Magnetic moments of Gd2Pt4Hg2As3 (I41/amd)

The starting structure is that of Sm2Pt6P3 (I41/amd), with Sm replaced by Gd, the Pt on one of its sites replaced by Hg, and P replaced by As.

Method
VASP relaxed the atoms and the lattice in PBE+U, with PBE PAW potentials (As, Gd, Pt, Hg), a 520 eV cutoff, Gaussian smearing of 0.1 eV, U = 6 eV on Gd f and 6×6×6 k-points along the computed cell's own vectors. The spins are collinear and spin–orbit coupling is left out, so no moment has an orbital part. An atom's moment is the part within a sphere round it, so the atoms' moments needn't add up to the cell's. In a test, a search of spin orders like the one below ended with antiparallel spins for three in four known antiferromagnets, and with parallel ones for seven in eight ferromagnets.

Computing times, on virtual CPUs of a shared Intel Xeon server
Method | k-points | Work | Runs | Total CPU time
PBE+U (VASP) | 6×6×6 | 1 cell of 22 atoms, relaxed | 5 | 35 h
A total includes any relaxation, mostly from another method's geometry, and further runs for band edges, spin states, other properties or references, whose cells and meshes can differ.

A machine-learned potential finds that the relaxed structure, once disturbed, distorts and gains about 55 meV per atom or more. The PBE+U formation energy is against the pure elements, each relaxed by the same method, and has no fitted corrections. In a test on known compounds, such values lay typically 0.05 eV per atom from measured enthalpies, and over 0.18 in one case of ten. It doesn't show whether the crystal is stable against other compounds.

Results
Net spin moment of the 22-atom cell: PBE+U gives 28.48 μB
Formation energy: PBE+U gives −0.565 eV/atom
Volume: PBE+U gives 21.08 Å³ per atom

In PBE+U the state given has parallel spins, and no gap or one of under 0.1 eV. Its spins started with sizes of 7 μB on Gd. The crystal was first relaxed from a start with parallel spins, and two other patterns of signs were then tried at that geometry. The first state is the one given. The nearest other had antiparallel spins that cancel, and lay 1 meV per atom of Gd above it. So small a difference leaves the true order open. The relaxation kept the symmetry of the atoms and their starting spins. Any distortions of under 0.02 Å were then averaged out.

Structure
The crystal is tetragonal (I41/amd). Its 22-atom cell in POSCAR format:
Gd2Pt4Hg2As3
1.0
0 -4.2312 0
-4.2312 0 0
2.1156 -2.1156 -25.8979
As Gd Pt Hg
6 4 8 4
Direct
0.8187 0.1813 0.3626
0.75 0.75 0.5
0.5687 0.9313 0.8626
0.9313 0.5687 0.1374
0 0 0
0.1813 0.8187 0.6374
0.0466 0.4534 0.9067
0.2966 0.7034 0.4067
0.4534 0.0466 0.0933
0.7034 0.2966 0.5933
0.9064 0.0936 0.1871
0.6564 0.8436 0.6871
0.0936 0.9064 0.8129
0.7721 0.2279 0.4558
0.2279 0.7721 0.5442
0.8436 0.6564 0.3129
0.9779 0.5221 0.0442
0.5221 0.9779 0.9558
0.3929 0.6071 0.2141
0.1429 0.3571 0.7141
0.6071 0.3929 0.7859
0.3571 0.1429 0.2859

Spin moments in μB, in the same order of atoms:
PBE+U: −0.02 −0.02 −0.02 −0.02 −0.02 −0.02 6.90 6.90 6.90 6.90 −0.02 −0.02 −0.02 −0.02 −0.02 −0.02 −0.02 −0.02 0.00 0.00 0.00 0.00